Crystal record: V2FeCo (P4/mmm)

V2FeCo was built from Ti2FeIr (P4/mmm) by replacing Ir by Co, then replacing Ti by V.

VASP relaxed the cell in PBEsol, with PBE PAW potentials (V_sv, Fe, Co), a 500 eV cutoff, Gaussian smearing of 0.1 eV. That geometry also served for SCAN (GPAW) and rMS-RPBEl (VASP).

Computing times, on virtual CPUs of a shared Intel Xeon server
Method | k-points | One run
PBEsol (VASP) | 12×12×6 | not given
SCAN (GPAW) | 12×12×6 | 12 min on 6 CPUs
rMS-RPBEl (VASP) | 12×12×6 | not given
RPA@PBEsol (VASP) | n/a | not given
PBEsol+DMFT (w2dynamics) | 20×20×10 | not given
One run is the wall time to compute the 4-atom cell from scratch, at fixed geometry with those k-points, plus any analysis of its bands, orbitals and charges, which differs between methods. The RPA's time for a cell covers about twenty starts of its program, on the primitive cell and several k-meshes, which count as one run. DMFT's k-points and times are for primitive cells, which can have fewer atoms, and one run covers its bands and all the iterations of its loop.

The anisotropy is the energy with the spins across an axis, as a mean over such directions, less that with them along it. Here that axis is the crystal's main axis of symmetry. It is the spin-orbit part alone, with no dipolar or shape energy, for a perfectly ordered crystal at 0 K, from the magnetic force theorem on a finer k-mesh than the one listed (in the first method, 23×23×11). In tests on 17 metals, PBEsol gave the measured sign for 16, but came within a factor of two for only 10. rMS-RPBEl is a regularised meta-GGA “made simple”, meant for molecules on metals. Bulk V2FeCo was computed with parallel spins. At its relaxed geometry under PBEsol, the lower of two antiparallel starts ends within 15 meV per magnetic atom, so the true order is left open.

The crystal is tetragonal (P4/mmm). Its primitive cell in extended XYZ format, in Å:
4
Lattice="2.8456 0 0 0 2.8456 0 0 0 5.6867" pbc="T T T"
V 0 0 1.398
V 0 0 4.288
Fe 1.423 1.423 0
Co 1.423 1.423 2.843

Property | Method and value
Formation energy (eV/atom) | PBEsol gives −0.117
Spin moment per atom (μB) | PBEsol gives 0.63, SCAN gives 0.66, rMS-RPBEl gives 0.67
Volume per atom (Å³) | PBEsol gives 11.51
Magnetocrystalline anisotropy (positive for an easy axis), in meV/atom | PBEsol gives −0.008

It has no band gap in PBEsol, and the states at the Fermi level are mainly V d and Fe d. The machine-learned potential MACE-MPA-0 has no result, as it relaxes the crystal to another structure. Dynamical mean-field theory (PBEsol+DMFT in w2dynamics; U = 7.3 eV and J = 0.88 eV on Co d; U = 6.6 eV and J = 0.82 eV on Fe d; U = 4.9 eV and J = 0.64 eV on V d) describes the paramagnet at 600 K. Such results depend on U and J. The paramagnet is a metal whose quasiparticles are damped, so its mass enhancement is rough. It has a mass enhancement of 2.0 and unscreened d moments of up to 0.8 μB.

The RPA's numerical error is about 5 meV per atom in a crystal with a clear gap and 15 in one without (40 in a magnetic metal), or at times three times that, so it doesn't resolve smaller differences. Its formation energies count from magnetic elements whose own energies can be 0.1 to 0.2 eV per atom off. In RPA@PBEsol (VASP), at the PBEsol geometry and so with some strain energy, this crystal's formation energy from the elements is −0.062 eV/atom.